Relaxed structures: La2RuAlO6

In La2RuAlO6 at 3 GPa, every Al atom was replaced by Sc or Ga. Each began in the structure of La2RuAlO6, and the atoms and the lattice relaxed at 3 GPa within its symmetry.

La2RuAlO6 (P4/mmm), at 3 GPa, spin-polarized, relaxed in PBEsol (VASP):
{"group": "P4/mmm", "cell": {"a": 3.835, "c": 7.657}, "sites": [["Al", "1a", 0, 0, 0], ["La", "2h", 0.5, 0.5, 0.247], ["O", "2e", 0, 0.5, 0.5], ["O", "2f", 0, 0.5, 0], ["O", "2g", 0, 0, 0.2393], ["Ru", "1b", 0, 0, 0.5]]}

La2RuGaO6 (P4/mmm), at 3 GPa, spin-polarized, relaxed in PBEsol (VASP):
{"group": "P4/mmm", "cell": {"a": 3.865, "c": 7.801}, "sites": [["Ga", "1a", 0, 0, 0], ["La", "2h", 0.5, 0.5, 0.2493], ["O", "2e", 0, 0.5, 0.5], ["O", "2f", 0, 0.5, 0], ["O", "2g", 0, 0, 0.2454], ["Ru", "1b", 0, 0, 0.5]]}
